Relaxed structures: Ti4RhCu

In Ti4RhCu, every Ti atom was replaced by Zr or Ta. Each began in the structure of Ti4RhCu, and the atoms and the lattice relaxed within its symmetry.

Ti4RhCu (Cmmm), relaxed in r2SCAN+SOC (our DFT code):
{"group": "Cmmm", "cell": {"a": 4.286, "b": 9.941, "c": 4.285}, "sites": [["Cu", "2c", 0, 0.5, 0.5], ["Rh", "2a", 0, 0, 0], ["Ti", "4i", 0, 0.3393, 0], ["Ti", "4j", 0, 0.1605, 0.5]]}

Ti4RhCu (Cmmm), relaxed in HSE06 (our DFT code):
{"group": "Cmmm", "cell": {"a": 4.252, "b": 10.066, "c": 4.249}, "sites": [["Cu", "2c", 0, 0.5, 0.5], ["Rh", "2a", 0, 0, 0], ["Ti", "4i", 0, 0.3381, 0], ["Ti", "4j", 0, 0.1616, 0.5]]}

Ti4RhCu (Cmmm), relaxed in HSE03+SOC (our DFT code):
{"group": "Cmmm", "cell": {"a": 4.26, "b": 10.053, "c": 4.257}, "sites": [["Cu", "2c", 0, 0.5, 0.5], ["Rh", "2a", 0, 0, 0], ["Ti", "4i", 0, 0.3383, 0], ["Ti", "4j", 0, 0.1614, 0.5]]}

Ti4RhCu (Cmmm), relaxed in WC (SIESTA):
{"group": "Cmmm", "cell": {"a": 4.277, "b": 9.826, "c": 4.274}, "sites": [["Cu", "2c", 0, 0.5, 0.5], ["Rh", "2a", 0, 0, 0], ["Ti", "4i", 0, 0.3391, 0], ["Ti", "4j", 0, 0.1608, 0.5]]}

Zr4RhCu (Cmmm), relaxed in r2SCAN+SOC (our DFT code):
{"group": "Cmmm", "cell": {"a": 4.634, "b": 10.778, "c": 4.635}, "sites": [["Cu", "2c", 0, 0.5, 0.5], ["Rh", "2a", 0, 0, 0], ["Zr", "4i", 0, 0.3464, 0], ["Zr", "4j", 0, 0.1537, 0.5]]}

Zr4RhCu (Cmmm), relaxed in HSE06 (our DFT code):
{"group": "Cmmm", "cell": {"a": 4.615, "b": 10.832, "c": 4.62}, "sites": [["Cu", "2c", 0, 0.5, 0.5], ["Rh", "2a", 0, 0, 0], ["Zr", "4i", 0, 0.3456, 0], ["Zr", "4j", 0, 0.155, 0.5]]}

Zr4RhCu (Cmmm), relaxed in HSE03+SOC (our DFT code):
{"group": "Cmmm", "cell": {"a": 4.619, "b": 10.828, "c": 4.626}, "sites": [["Cu", "2c", 0, 0.5, 0.5], ["Rh", "2a", 0, 0, 0], ["Zr", "4i", 0, 0.3457, 0], ["Zr", "4j", 0, 0.1548, 0.5]]}

Zr4RhCu (Cmmm), relaxed in WC (SIESTA):
{"group": "Cmmm", "cell": {"a": 4.599, "b": 10.658, "c": 4.603}, "sites": [["Cu", "2c", 0, 0.5, 0.5], ["Rh", "2a", 0, 0, 0], ["Zr", "4i", 0, 0.3462, 0], ["Zr", "4j", 0, 0.1538, 0.5]]}

Ta4RhCu (Cmmm), unstable to distortion according to a learned potential, relaxed in PBEsol (our DFT code):
{"group": "Cmmm", "cell": {"a": 4.57, "b": 9.167, "c": 4.638}, "sites": [["Cu", "2c", 0, 0.5, 0.5], ["Rh", "2a", 0, 0, 0], ["Ta", "4i", 0, 0.3363, 0], ["Ta", "4j", 0, 0.163, 0.5]]}

Ta4RhCu (Cmmm), unstable to distortion according to a learned potential, relaxed in r2SCAN+SOC (our DFT code):
{"group": "Cmmm", "cell": {"a": 4.576, "b": 9.317, "c": 4.633}, "sites": [["Cu", "2c", 0, 0.5, 0.5], ["Rh", "2a", 0, 0, 0], ["Ta", "4i", 0, 0.3369, 0], ["Ta", "4j", 0, 0.1627, 0.5]]}

Ta4RhCu (Cmmm), unstable to distortion according to a learned potential, relaxed in HSE06 (our DFT code):
{"group": "Cmmm", "cell": {"a": 4.562, "b": 9.45, "c": 4.602}, "sites": [["Cu", "2c", 0, 0.5, 0.5], ["Rh", "2a", 0, 0, 0], ["Ta", "4i", 0, 0.3366, 0], ["Ta", "4j", 0, 0.1626, 0.5]]}

Ta4RhCu (Cmmm), unstable to distortion according to a learned potential, relaxed in HSE03+SOC (our DFT code):
{"group": "Cmmm", "cell": {"a": 4.552, "b": 9.466, "c": 4.607}, "sites": [["Cu", "2c", 0, 0.5, 0.5], ["Rh", "2a", 0, 0, 0], ["Ta", "4i", 0, 0.3371, 0], ["Ta", "4j", 0, 0.1624, 0.5]]}

Ta4RhCu (Cmmm), unstable to distortion according to a learned potential, relaxed in WC (SIESTA):
{"group": "Cmmm", "cell": {"a": 4.574, "b": 9.19, "c": 4.639}, "sites": [["Cu", "2c", 0, 0.5, 0.5], ["Rh", "2a", 0, 0, 0], ["Ta", "4i", 0, 0.3363, 0], ["Ta", "4j", 0, 0.1633, 0.5]]}

Zr4RhCu (Cmmm), held on the lattice of Ti4RhCu, relaxed in r2SCAN (our DFT code):
{"group": "Cmmm", "cell": {"a": 4.285, "b": 9.941, "c": 4.285}, "sites": [["Cu", "2c", 0, 0.5, 0.5], ["Rh", "2a", 0, 0, 0], ["Zr", "4i", 0, 0.3442, 0], ["Zr", "4j", 0, 0.1549, 0.5]]}

Zr4RhCu (Cmmm), held on the lattice of Ti4RhCu, relaxed in PBEsol (our DFT code):
{"group": "Cmmm", "cell": {"a": 4.266, "b": 9.809, "c": 4.263}, "sites": [["Cu", "2c", 0, 0.5, 0.5], ["Rh", "2a", 0, 0, 0], ["Zr", "4i", 0, 0.3438, 0], ["Zr", "4j", 0, 0.1549, 0.5]]}

Zr4RhCu (Cmmm), held on the lattice of Ti4RhCu, relaxed in r2SCAN+SOC (our DFT code):
{"group": "Cmmm", "cell": {"a": 4.286, "b": 9.941, "c": 4.285}, "sites": [["Cu", "2c", 0, 0.5, 0.5], ["Rh", "2a", 0, 0, 0], ["Zr", "4i", 0, 0.3442, 0], ["Zr", "4j", 0, 0.1548, 0.5]]}

Zr4RhCu (Cmmm), held on the lattice of Ti4RhCu, relaxed in HSE06 (our DFT code):
{"group": "Cmmm", "cell": {"a": 4.252, "b": 10.065, "c": 4.25}, "sites": [["Cu", "2c", 0, 0.5, 0.5], ["Rh", "2a", 0, 0, 0], ["Zr", "4i", 0, 0.3444, 0], ["Zr", "4j", 0, 0.155, 0.5]]}

Zr4RhCu (Cmmm), held on the lattice of Ti4RhCu, relaxed in HSE03+SOC (our DFT code):
{"group": "Cmmm", "cell": {"a": 4.26, "b": 10.052, "c": 4.257}, "sites": [["Cu", "2c", 0, 0.5, 0.5], ["Rh", "2a", 0, 0, 0], ["Zr", "4i", 0, 0.3444, 0], ["Zr", "4j", 0, 0.1549, 0.5]]}

Zr4RhCu (Cmmm), held on the lattice of Ti4RhCu, relaxed in WC (SIESTA):
{"group": "Cmmm", "cell": {"a": 4.278, "b": 9.823, "c": 4.275}, "sites": [["Cu", "2c", 0, 0.5, 0.5], ["Rh", "2a", 0, 0, 0], ["Zr", "4i", 0, 0.3438, 0], ["Zr", "4j", 0, 0.1551, 0.5]]}
